Crystal record: Mg5ZnSSe5 (R3)

This crystal was built from Cd5HgSSe5 (R3; itself made from CdSe by substitution) by replacing Cd by Mg, then replacing Hg by Zn.

How was it computed?
HSE06: hybrid DFT (VASP), gave the structure
r2SCAN: meta-GGA DFT (VASP), relaxed for itself
PET-OMAD-S: machine-learned potential, relaxed for itself
MVS: meta-GGA DFT (VASP), at the HSE06 geometry

Computing times, on virtual CPUs of a shared AMD EPYC server
Method | k-points | One run
HSE06 (VASP) | 3×3×3 | 6.2 min on 8 CPUs
r2SCAN (VASP) | 4×4×4 | 4.2 min on 4 CPUs
MVS (VASP) | 4×4×4 | 4.3 min on 2 CPUs
B3LYP (VASP) | 2×2×2 | 5.6 min on 1 CPU
PET-OMAD-S | n/a | under 1 s on 1 CPU
One run is the wall time to compute the 12-atom cell from scratch, at fixed geometry with those k-points, plus any analysis of its bands, orbitals and charges, which differs between methods. Semilocal runs correct the energies, forces and stresses of HSE06 (VASP) for a coarse k-mesh, and a single run's time leaves them out.

The formation energy's elemental references include the S8 molecule. MVS is the meta-GGA “made very simple”, a forerunner of SCAN.

Where are the atoms?
The crystal is trigonal, R3 (No. 146, hexagonal axes), with a = 7.199 Å, c = 20.140 Å. Its sites are S 3a (0, 0, 0.6240); Se 9b (0.6655, 0.0099, 0.1263), 3a (0, 0, 0.2931), 3a (0, 0, 0.9584); Mg 3a (0, 0, 0.5018), 9b (0.3331, 0.3461, 0.3314), 3a (0, 0, 0.1658); Zn 3a (0, 0, 0.8354). Zn has 4 Se at 2.48 Å.

What does the calculation predict?
Band gap (eV): HSE06 gives 3.51, r2SCAN gives 3.16, MVS gives 3.87
Formation energy (eV/atom): HSE06 gives −1.348, r2SCAN gives −1.395, PET-OMAD-S gives −1.157
Volume per atom (Å³): HSE06 gives 25.11, r2SCAN gives 24.99, PET-OMAD-S gives 24.90
Bulk modulus (GPa): PET-OMAD-S gives 50
Harmonic-mean electron mass (m_e): r2SCAN gives 0.211
Harmonic-mean hole mass (m_e): r2SCAN gives 0.58

In HSE06 the gap is direct; the valence edge is mainly Se p; the conduction edge is mainly Se s and Mg s.

What is known of its stability?
At 0 K, PET-OMAD-S finds no imaginary vibration at the zone centre.